Monoclinic Ba6PtS5 from first principles

The starting structure is a calculated one from the Alexandria database (agm006137094).

The geometry is from HSE06 (our DFT code, 420 eV cutoff) under symmetry constraints. Single-point runs followed with SCAN+rVV10 (VASP). Values from r2SCAN (our DFT code) and the machine-learned potential PET-OMAD-S follow a separate relaxation.

Computing times, on virtual CPUs of a shared AMD EPYC server
Method | k-points | One run
HSE06 (our DFT code) | 4×4×3 | 1.7 min on 4 CPUs
HSE06 (VASP) | 2×2×2 | not given
r2SCAN (our DFT code) | 4×4×3 | 93 s on 1 CPU
SCAN+rVV10 (VASP) | 4×4×3 | not given
r2SCAN+rVV10 (our DFT code) | 4×4×3 | 42 s on 1 CPU
HSE12s+SOC (our DFT code) | 2×2×2 | 2.9 min on 2 CPUs
PET-OMAD-S | n/a | under 1 s on 1 CPU
One run is the wall time to compute the 12-atom cell from scratch, at fixed geometry with those k-points, plus any analysis of its bands, orbitals and charges, which differs between methods. Semilocal runs correct the energies, forces and stresses of HSE06 (VASP) for a coarse k-mesh, and a single run's time leaves them out.

Spin-orbit coupling is left out of the properties listed below, though the crystal holds Pt. The formation energy's elemental references include the S8 molecule. SCAN+rVV10 is the meta-GGA SCAN with nonlocal correlation for dispersion forces. SCAN+rVV10 typically makes a semiconductor's gap 0.8 eV too narrow.

Property | Method and value
Band gap (eV) | HSE06 gives 3.29, r2SCAN gives 2.92, SCAN+rVV10 gives 2.85
Formation energy (eV/atom) | HSE06 gives −2.048, r2SCAN gives −2.162, PET-OMAD-S gives −1.827
Volume per atom (Å³) | HSE06 gives 32.93, r2SCAN gives 33.07, PET-OMAD-S gives 31.85
Bulk modulus (GPa) | PET-OMAD-S gives 44
Shear modulus (GPa) | PET-OMAD-S gives 23
Debye temperature from elasticity (K) | PET-OMAD-S gives 224

In HSE06 the gap is indirect; the valence edge is mainly Pt s and S p.

At 0 K, PBEsol in our DFT code finds no imaginary vibration at the zone centre.

The crystal is monoclinic (C2/m). Its primitive cell in extended XYZ format, in Å:
12
Lattice="3.9259 -6.7999 0 3.9259 6.7999 0 -2.6175 0 7.4022" pbc="T T T"
S 2.617 0 3.701
S 3.926 -2.264 0
S 3.926 2.264 0
S 2.617 -4.526 3.701
S 2.617 4.526 3.701
Ba 0.009 0 5.545
Ba 5.225 0 1.857
Ba 3.921 -2.274 5.551
Ba 1.313 2.274 1.851
Ba 1.313 -2.274 1.851
Ba 3.921 2.274 5.551
Pt 0 0 0